Relaxed structures: HfZrSi4C6

In HfZrSi4C6, every Zr atom was replaced by Ti or Nb. Each began in the structure of HfZrSi4C6, and the atoms and the lattice relaxed within its symmetry.

HfZrSi4C6 (Cm), relaxed in HISS:
{"group": "Cm", "cell": {"a": 5.553, "b": 9.845, "c": 5.553, "beta": 109.72}, "sites": [["C", "2a", 0.4712, 0.5, 0.5273], ["C", "2a", 0.4729, 0, 0.0288], ["C", "4b", 0.011, 0.1848, 0.9883], ["C", "4b", 0.0128, 0.3137, 0.4878], ["Hf", "2a", 0.3767, 0.5, 0.1238], ["Si", "4b", 0.376, 0.1717, 0.1239], ["Si", "4b", 0.3763, 0.3286, 0.6237], ["Zr", "2a", 0.377, 0, 0.6226]]}

HfTiSi4C6 (Cm), relaxed in HISS:
{"group": "Cm", "cell": {"a": 5.508, "b": 9.673, "c": 5.496, "beta": 109.98}, "sites": [["C", "2a", 0.4688, 0, 0.0091], ["C", "2a", 0.4886, 0.5, 0.5305], ["C", "4b", 0.0057, 0.3239, 0.4925], ["C", "4b", 0.0137, 0.1852, 0.9907], ["Hf", "2a", 0.3777, 0.5, 0.1204], ["Si", "4b", 0.3757, 0.169, 0.1228], ["Si", "4b", 0.3762, 0.3283, 0.6261], ["Ti", "2a", 0.3721, 0, 0.6259]]}

HfTiSi4C6 (Cm), relaxed in HSE06:
{"group": "Cm", "cell": {"a": 5.527, "b": 9.717, "c": 5.513, "beta": 109.95}, "sites": [["C", "2a", 0.0115, 0, 0.4696], ["C", "2a", 0.0312, 0.5, 0.9911], ["C", "4b", 0.4864, 0.3149, 0.0091], ["C", "4b", 0.4944, 0.176, 0.5073], ["Hf", "2a", 0.1223, 0, 0.8797], ["Si", "4b", 0.1239, 0.1716, 0.3739], ["Si", "4b", 0.1242, 0.3311, 0.8771], ["Ti", "2a", 0.1274, 0.5, 0.3748]]}

HfNbSi4C6 (Cm), relaxed in HSE06:
{"group": "Cm", "cell": {"a": 5.508, "b": 9.837, "c": 5.501, "beta": 109.5}, "sites": [["C", "2a", 0.0135, 0, 0.4635], ["C", "2a", 0.0371, 0.5, 0.9866], ["C", "4b", 0.4879, 0.3126, 0.0087], ["C", "4b", 0.4929, 0.1812, 0.5091], ["Hf", "2a", 0.1211, 0, 0.8824], ["Nb", "2a", 0.1135, 0.5, 0.3866], ["Si", "4b", 0.1233, 0.1694, 0.3688], ["Si", "4b", 0.1284, 0.331, 0.8788]]}
